Relaxed structures from a DFT study of As on B's site in BN (P63/mmc)

They can include metastable forms and reference structures, such as a clean host or a free molecule. Learned potentials proposed many of the starting structures, and made any amorphous part.

A periodic cell (AsB47N48), relaxed in DD-RSH-CAM:
96
Lattice="3.7508 -6.4965 6.5286 -7.5016 0 6.5286 -5.001 -8.662 0" pbc="T T T"
As -4.991 -7.216 0.926
N -2.499 -5.777 1.717
B -1.248 -5.054 1.667
N -1.249 -3.61 1.679
B -2.5 -2.887 1.744
B 0.002 -2.889 1.655
N 0.003 -1.444 1.699
B -3.71 -9.427 1.759
N -6.36 -7.999 1.786
N -3.637 -8.007 1.81
B -2.443 -7.233 1.772
N -5.005 -5.651 1.809
B -3.738 -5.009 1.79
N -3.747 -3.583 1.781
N -2.52 -1.46 1.765
B -1.281 -0.754 1.769
B -3.749 -12.273 4.8
N -2.498 -11.553 4.773
N 1.254 -5.054 4.765
N -4.998 -11.552 4.882
B -7.501 -10.106 4.917
B -4.999 -10.107 4.907
B -2.499 -10.109 4.854
N -8.753 -9.383 4.889
N -6.25 -9.385 4.924
N -3.748 -9.387 4.907
N -1.249 -9.386 4.875
B -8.755 -7.94 4.859
B -6.25 -7.939 4.921
B -3.752 -7.941 4.921
B -1.25 -7.941 4.896
N -7.504 -7.218 4.906
N -5.001 -7.219 4.943
N -2.498 -7.219 4.923
N 0.002 -7.218 4.872
B -7.503 -5.775 4.902
B -5.001 -5.777 4.929
B -2.499 -5.775 4.927
B 0.003 -5.776 4.851
N -6.253 -5.052 4.92
N -3.749 -5.052 4.933
N -1.246 -5.054 4.906
B -6.253 -3.608 4.902
B -3.751 -3.609 4.928
B -1.248 -3.61 4.907
N -5.002 -2.885 4.91
N -2.499 -2.887 4.928
B -5.003 -1.441 4.861
N -6.252 -12.273 8.128
B -7.498 -11.554 8.117
N -7.49 -10.112 8.145
B -6.245 -9.385 8.139
N -6.24 -7.942 8.132
N -3.757 -7.929 8.131
B -5.001 -7.212 8.105
B -2.507 -7.215 8.142
N -7.5 -5.776 8.15
N -5.008 -5.773 8.082
N -2.512 -5.777 8.098
B -6.254 -5.052 8.114
B -3.756 -5.057 8.091
N -6.25 -3.611 8.135
N -3.744 -3.618 8.094
N -3.753 -12.27 8.212
B -5.002 -11.548 8.16
N -9.973 -10.138 8.239
N -5.001 -10.105 8.152
B -8.732 -9.396 8.215
B -3.763 -9.364 8.185
N -1.26 -7.935 8.206
B -7.478 -7.219 8.176
N -0.039 -5.778 8.243
B -1.272 -5.053 8.153
B -4.989 -2.907 8.151
B -3.804 -13.723 8.276
B -2.52 -11.498 8.294
N -2.518 -10.069 8.273
B -1.256 -9.369 8.268
N -8.709 -7.95 8.257
B -0.015 -7.221 8.251
N -8.752 -13.715 11.018
B -7.507 -14.434 11.195
B -8.752 -12.277 11.191
B -4.997 -5.773 11.184
N -6.256 -13.715 11.305
B -6.253 -12.272 11.328
N -7.504 -11.552 11.296
B -3.751 -7.939 11.326
N -5 -7.216 11.291
N -2.502 -7.215 11.303
N -5.004 -11.549 11.401
B -7.503 -10.108 11.371
B -5.002 -10.105 11.401
N -6.252 -9.384 11.398
N -3.752 -9.382 11.402
B -6.251 -7.939 11.368

A periodic cell (AsB47N48, charge -1, net moment 1 μB), relaxed in DD-RSH-CAM:
96
Lattice="3.7508 -6.4965 6.5286 -7.5016 0 6.5286 -5.001 -8.662 0" pbc="T T T"
As -4.981 -7.254 0.796
B -3.716 -9.414 1.717
B -2.454 -7.23 1.744
N -2.501 -5.772 1.739
B -1.258 -5.055 1.678
N -1.253 -3.611 1.688
B -2.505 -2.885 1.736
B -0.003 -2.885 1.668
N -2.518 -1.456 1.748
N 0.001 -1.45 1.711
N -6.354 -7.983 1.785
N -3.637 -8 1.768
B -3.761 -5.023 1.816
N -3.748 -3.585 1.771
B -1.277 -0.735 1.752
N -5.01 -5.679 1.869
B -3.744 -12.27 4.833
N -2.499 -11.547 4.803
N 1.26 -5.053 4.807
B -5.005 -1.443 4.836
N -4.997 -11.548 4.896
B -7.503 -10.103 4.908
B -4.999 -10.104 4.909
B -2.499 -10.107 4.864
N -8.755 -9.382 4.874
N -6.252 -9.382 4.922
N -3.75 -9.383 4.909
N -1.249 -9.381 4.871
B -8.759 -7.938 4.857
B -6.252 -7.937 4.919
B -3.752 -7.937 4.921
B -1.248 -7.938 4.896
N -7.507 -7.218 4.912
N -5.002 -7.217 4.947
N -2.498 -7.215 4.927
N 0.003 -7.215 4.872
B -7.505 -5.775 4.903
B -5.002 -5.776 4.927
B -2.498 -5.772 4.931
B 0.008 -5.771 4.872
N -6.254 -5.054 4.928
N -3.749 -5.051 4.939
N -1.245 -5.05 4.918
B -6.254 -3.611 4.89
B -3.752 -3.608 4.921
B -1.247 -3.607 4.914
N -5.003 -2.887 4.895
N -2.499 -2.885 4.922
N -6.249 -12.273 8.129
B -7.495 -11.556 8.113
N -7.488 -10.113 8.13
B -6.241 -9.388 8.13
N -6.238 -7.944 8.118
N -3.755 -7.928 8.117
B -4.999 -7.213 8.097
B -2.504 -7.214 8.127
N -7.501 -5.777 8.148
N -5.008 -5.773 8.076
N -2.511 -5.775 8.09
B -6.256 -5.052 8.114
B -3.756 -5.057 8.09
B -1.267 -5.055 8.144
N -6.25 -3.613 8.14
N -3.743 -3.618 8.085
B -4.989 -2.906 8.141
N -3.75 -12.263 8.249
B -4.993 -11.552 8.174
N -9.975 -10.138 8.205
N -4.997 -10.105 8.151
B -8.734 -9.395 8.183
B -3.755 -9.366 8.174
B -1.255 -9.371 8.249
N -8.708 -7.951 8.22
N -1.26 -7.933 8.184
B -7.48 -7.221 8.159
B -0.013 -7.218 8.228
N -0.038 -5.778 8.224
B -3.79 -13.721 8.284
B -2.499 -11.509 8.331
N -2.515 -10.068 8.258
N -8.752 -13.714 11.008
B -7.513 -14.438 11.189
B -8.748 -12.285 11.247
B -4.985 -5.777 11.215
N -6.26 -13.715 11.307
B -6.256 -12.269 11.329
N -7.499 -11.544 11.29
B -6.248 -7.94 11.349
B -3.753 -7.943 11.297
N -5.001 -7.225 11.259
N -2.502 -7.223 11.266
N -5.004 -11.55 11.398
B -7.501 -10.108 11.36
B -5.003 -10.106 11.388
N -6.251 -9.383 11.38
N -3.752 -9.385 11.383

A periodic cell (AsB47N48, charge -2), relaxed in DD-RSH-CAM:
96
Lattice="3.7508 -6.4965 6.5286 -7.5016 0 6.5286 -5.001 -8.662 0" pbc="T T T"
B -3.782 -5.023 1.178
N -2.537 -5.783 1.46
N -3.752 -3.606 1.526
N -2.516 -1.465 1.532
B -1.275 -0.735 1.525
B -1.276 -5.069 1.563
N -1.252 -3.622 1.584
B -2.506 -2.902 1.571
B -0.001 -2.89 1.649
B -2.518 -7.224 1.682
N -0.004 -1.45 1.678
B -3.735 -9.403 1.786
N -3.682 -7.995 1.991
As -5.257 -7.235 2.668
B -6.154 -7.935 4.623
N -7.485 -7.212 4.744
N -8.755 -9.381 4.838
B -8.736 -7.927 4.821
B -3.748 -12.266 4.934
N -5.012 -11.556 4.887
B -7.494 -10.097 4.87
B -5.016 -10.11 4.922
N -6.251 -9.404 4.872
N -0.002 -7.222 4.906
B -7.495 -5.784 4.864
B 0.005 -5.775 4.92
N -1.252 -5.058 4.933
N 1.25 -5.058 4.934
B -6.251 -3.617 4.938
B -1.255 -3.611 4.905
N -5.001 -2.887 4.931
N -2.503 -2.887 4.912
B -5.003 -1.439 4.881
N -2.528 -11.542 4.992
B -2.52 -10.118 4.967
N -3.764 -9.374 4.987
N -1.257 -9.387 4.959
B -1.252 -7.949 4.973
B -2.5 -5.773 5.037
N -6.248 -5.051 5
B -3.749 -3.607 4.97
B -3.752 -7.932 5.142
N -2.493 -7.217 5.079
B -4.99 -5.78 5.117
N -3.742 -5.042 5.082
N -4.979 -7.204 5.27
B -1.246 -12.247 5.49
N -1.232 -12.01 7.07
B -2.46 -11.507 7.643
B -3.779 -13.723 7.835
N -3.734 -12.26 7.804
N -2.588 -14.482 7.892
B -4.972 -11.552 8.009
N -2.497 -10.1 8.046
N -0.029 -5.776 7.965
N -6.236 -12.27 8.095
N -4.988 -10.107 8.11
B -3.737 -9.386 8.136
B -1.248 -9.38 8.071
N -1.252 -7.937 8.138
B -0.005 -7.219 8.056
B -1.258 -5.051 8.078
B -7.486 -11.552 8.169
N -9.985 -10.124 8.208
N -7.488 -10.109 8.175
B -8.741 -9.389 8.197
B -6.237 -9.386 8.158
N -8.747 -7.945 8.168
N -6.246 -7.944 8.195
N -3.746 -7.941 8.209
B -7.499 -7.225 8.163
B -4.997 -7.219 8.194
B -2.499 -7.217 8.179
N -7.511 -5.781 8.168
N -5.001 -5.774 8.224
N -2.503 -5.774 8.177
B -6.256 -5.058 8.202
B -3.749 -5.053 8.21
N -6.248 -3.616 8.202
N -3.738 -3.613 8.19
B -4.989 -2.898 8.207
N -6.246 -13.715 11.432
B -6.259 -12.265 11.423
N -4.994 -11.549 11.377
B -7.502 -10.122 11.441
B -5.002 -10.111 11.39
N -6.25 -9.383 11.377
N -3.75 -9.387 11.412
B -6.25 -7.942 11.399
B -3.75 -7.942 11.417
N -5.001 -7.225 11.412
N -2.502 -7.219 11.419
B -7.517 -14.425 11.488
N -7.481 -11.541 11.496
B -4.979 -5.77 11.508
N -8.75 -13.726 11.602

A periodic cell (AsB47N48, charge -3, net moment 1 μB), relaxed in DD-RSH-CAM:
96
Lattice="3.7508 -6.4965 6.5286 -7.5016 0 6.5286 -5.001 -8.662 0" pbc="T T T"
B -3.791 -5.024 1.176
N -2.528 -5.773 1.373
B -2.511 -7.241 1.474
B -1.283 -5.064 1.529
B -1.275 -0.721 1.543
B -3.73 -9.384 1.583
N -3.683 -7.992 1.565
N -3.762 -3.607 1.554
N -1.26 -3.617 1.58
B -2.517 -2.899 1.585
B -0.007 -2.883 1.617
N -2.524 -1.463 1.562
N -0.006 -1.454 1.597
As -5.162 -7.257 2.821
B -6.172 -7.907 4.692
B -3.744 -12.267 4.939
N -5.009 -11.558 4.889
B -7.488 -10.097 4.898
B -5.015 -10.108 4.92
N -8.754 -9.383 4.877
N -6.253 -9.399 4.903
N -1.255 -9.388 4.941
B -8.743 -7.925 4.893
B -1.257 -7.947 4.944
N -7.506 -7.21 4.872
N 0 -7.224 4.902
B -7.502 -5.783 4.938
B 0.009 -5.777 4.92
N -1.247 -5.057 4.93
N 1.252 -5.06 4.942
B -1.25 -3.611 4.909
N -4.999 -2.888 4.949
N -2.501 -2.89 4.922
B -4.999 -1.44 4.905
N -2.527 -11.543 4.992
B -2.525 -10.116 4.953
N -3.766 -9.382 4.962
B -3.778 -7.917 5.024
N -2.493 -7.214 5.015
B -2.497 -5.776 5.013
B -6.249 -3.62 4.968
B -3.747 -3.613 4.982
B -4.994 -5.785 5.145
N -6.255 -5.046 5.058
N -3.738 -5.043 5.089
N -4.993 -7.196 5.354
B -1.255 -12.246 5.514
N -1.254 -11.989 7.082
B -2.469 -11.514 7.695
B -3.768 -13.725 7.935
N -3.743 -12.26 7.854
N -2.589 -14.474 8.009
B -4.977 -11.553 8.038
N -0.035 -5.776 8.024
N -6.244 -12.271 8.12
N -9.98 -10.132 8.128
N -4.996 -10.106 8.129
N -2.505 -10.099 8.095
B -8.743 -9.389 8.128
B -1.257 -9.381 8.109
N -8.729 -7.948 8.074
B -7.497 -7.224 8.125
B -0.01 -7.219 8.101
N -7.515 -5.777 8.144
B -1.263 -5.052 8.111
B -7.493 -11.553 8.172
N -7.489 -10.112 8.161
B -6.243 -9.384 8.156
B -3.745 -9.385 8.162
N -6.246 -7.942 8.194
N -3.753 -7.939 8.227
N -1.261 -7.936 8.169
B -5.002 -7.216 8.189
B -2.508 -7.218 8.199
N -5.009 -5.771 8.231
N -2.51 -5.775 8.194
B -6.264 -5.054 8.19
B -3.757 -5.054 8.218
N -6.253 -3.614 8.18
N -3.743 -3.617 8.193
B -4.992 -2.897 8.18
N -4.997 -11.546 11.412
B -7.502 -10.123 11.445
B -5.001 -10.11 11.411
N -6.248 -9.383 11.385
N -3.748 -9.388 11.431
B -6.248 -7.942 11.406
B -3.748 -7.943 11.434
N -4.999 -7.225 11.424
N -2.502 -7.222 11.433
B -7.52 -14.427 11.525
N -6.254 -13.714 11.465
B -6.263 -12.264 11.457
N -7.485 -11.541 11.514
B -4.978 -5.77 11.525
N -8.753 -13.728 11.622

A periodic cell (AsB47N48, charge -4), relaxed in DD-RSH-CAM:
96
Lattice="3.7508 -6.4965 6.5286 -7.5016 0 6.5286 -5.001 -8.662 0" pbc="T T T"
B -3.787 -5.014 1.21
B -1.302 -0.709 1.216
N -2.508 -5.761 1.343
N -0.016 -1.443 1.35
N -3.69 -7.974 1.42
B -1.274 -5.056 1.514
B -0.01 -2.866 1.519
N -3.754 -3.601 1.625
N -1.255 -3.607 1.56
B -2.508 -2.883 1.636
N -2.51 -1.446 1.626
As -4.771 -7.329 2.93
B -3.81 -7.907 4.675
N -5.012 -11.551 4.891
N -8.756 -9.381 4.932
N -3.76 -9.402 4.94
N -1.25 -9.386 4.933
B -8.764 -7.927 4.942
B -7.503 -5.772 4.948
N -1.248 -5.047 4.931
B -6.253 -3.614 4.92
B -1.247 -3.608 4.92
N -5 -2.887 4.93
N -2.504 -2.885 4.939
B -5.01 -1.437 4.919
B -3.741 -12.278 4.957
N -2.518 -11.549 5.019
B -7.497 -10.098 4.962
B -4.995 -10.106 4.955
B -2.525 -10.121 4.958
N -6.261 -9.392 5.037
B -6.246 -7.925 5.035
B -1.256 -7.933 4.953
N -7.519 -7.21 4.999
N -2.481 -7.206 4.969
N 0.01 -7.217 4.961
B -5.006 -5.791 5.048
B -2.492 -5.784 4.988
B 0.021 -5.762 4.958
N -6.26 -5.041 5.001
N 1.241 -5.046 5.019
B -3.749 -3.619 4.971
N -3.742 -5.044 5.059
N -5.037 -7.2 5.316
B -1.238 -12.259 5.53
B 2.502 -5.794 5.536
N -2.756 -14.596 7.12
N -1.24 -11.966 7.112
B -3.768 -13.762 7.676
B -2.468 -11.508 7.67
N -3.735 -12.281 7.775
B -10.007 -7.229 7.946
B -4.966 -11.57 8.034
B -11.246 -9.373 7.953
N -6.237 -12.275 8.149
N -9.991 -10.126 8.057
N -4.992 -10.118 8.149
N -2.506 -10.103 8.127
B -8.75 -9.387 8.104
N -8.73 -7.943 8.054
B -7.495 -7.223 8.133
N -7.508 -5.775 8.139
N -0.006 -5.772 8.129
N -6.256 -3.606 8.139
B -4.996 -2.893 8.144
B -7.491 -11.556 8.187
N -7.494 -10.113 8.168
B -6.241 -9.393 8.178
B -3.744 -9.387 8.184
B -1.254 -9.383 8.172
N -6.246 -7.947 8.211
N -1.258 -7.937 8.248
B -5 -7.217 8.227
B -0.003 -7.217 8.175
N -5.006 -5.772 8.244
B -1.244 -5.058 8.197
B -6.259 -5.049 8.193
N -3.743 -3.614 8.202
N -3.753 -7.941 8.265
B -2.506 -7.218 8.258
N -2.502 -5.774 8.262
B -3.753 -5.055 8.254
B -6.261 -12.262 11.45
N -4.994 -11.547 11.384
B -7.503 -10.119 11.438
B -5 -10.107 11.376
N -6.246 -9.386 11.366
N -3.747 -9.391 11.384
N -6.254 -13.71 11.454
N -7.478 -11.54 11.518
B -6.232 -7.937 11.453
B -3.759 -7.939 11.453
N -4.992 -7.246 11.531
N -2.501 -7.222 11.454
B -7.543 -14.413 11.55
N -8.736 -13.725 11.709

A periodic cell (AsB47N48, charge -1, atomic moments summing to 0.4 μB), relaxed in r2SCAN+rVV10:
96
Lattice="3.7508 -6.4965 6.5286 -7.5016 0 6.5286 -5.001 -8.662 0" pbc="T T T"
B -3.759 -5.026 1.445
B -3.722 -9.411 1.52
N -3.646 -7.996 1.472
B -2.461 -7.225 1.512
N -2.502 -5.769 1.54
N -3.751 -3.587 1.5
B -2.505 -2.886 1.543
N -2.518 -1.456 1.514
B -1.275 -0.735 1.501
B -1.258 -5.053 1.609
N -1.254 -3.609 1.598
B -0.004 -2.883 1.6
N -0.001 -1.448 1.552
As -4.982 -7.258 2.481
B -3.753 -12.27 4.884
N -5.004 -11.549 4.923
N -2.504 -11.547 4.873
B -2.508 -10.104 4.946
N -8.749 -9.381 4.911
N -1.255 -9.382 4.906
B -8.744 -7.938 4.922
B -1.26 -7.939 4.929
N -0.006 -7.218 4.88
B -0.003 -5.773 4.881
N -1.254 -5.054 4.907
N 1.247 -5.052 4.862
B -6.25 -3.614 4.939
B -3.752 -3.614 4.947
B -1.254 -3.61 4.912
N -5.001 -2.886 4.915
N -2.501 -2.887 4.918
B -5 -1.443 4.889
B -7.499 -10.105 4.963
B -5.004 -10.108 5.028
N -7.49 -7.219 5.005
N -2.511 -7.22 5.024
B -7.497 -5.775 4.979
B -2.506 -5.773 4.989
N -6.249 -5.053 5.02
N -3.75 -5.051 5.035
N -6.253 -9.39 5.077
N -3.754 -9.385 5.067
B -6.237 -7.943 5.148
B -4.998 -5.791 5.108
B -3.763 -7.941 5.17
N -5.001 -7.218 5.374
N -1.257 -12.181 7.894
N -2.597 -14.478 7.982
B -3.787 -13.719 8.012
B -2.5 -11.515 7.979
N -3.752 -12.263 8.066
B -4.995 -11.551 8.149
N -9.978 -10.136 8.062
N -2.514 -10.073 8.074
B -8.736 -9.393 8.113
B -1.256 -9.372 8.086
N -8.714 -7.95 8.094
B -0.013 -7.217 8.086
N -0.037 -5.777 8.062
B -1.267 -5.055 8.147
B -4.994 -2.905 8.137
N -6.252 -12.273 8.167
B -7.498 -11.556 8.18
N -7.492 -10.115 8.182
N -5 -10.106 8.204
B -6.245 -9.387 8.22
B -3.755 -9.37 8.187
N -1.26 -7.933 8.151
B -7.486 -7.221 8.19
B -2.505 -7.217 8.212
N -7.504 -5.777 8.202
N -2.512 -5.777 8.21
B -6.257 -5.053 8.22
B -3.757 -5.059 8.223
N -6.253 -3.613 8.167
N -3.746 -3.62 8.18
N -6.244 -7.944 8.259
N -3.755 -7.931 8.259
B -5.002 -7.215 8.261
N -5.007 -5.773 8.263
B -7.501 -14.433 11.397
N -8.751 -13.712 11.368
N -6.245 -13.713 11.399
B -8.754 -12.271 11.395
B -6.25 -12.27 11.402
N -7.501 -11.546 11.38
N -4.998 -11.549 11.431
B -7.505 -10.104 11.399
B -5 -10.105 11.416
N -6.252 -9.382 11.396
N -3.75 -9.383 11.422
B -6.254 -7.938 11.399
B -3.751 -7.938 11.404
N -5.003 -7.216 11.395
N -2.5 -7.216 11.398
B -4.999 -5.77 11.395
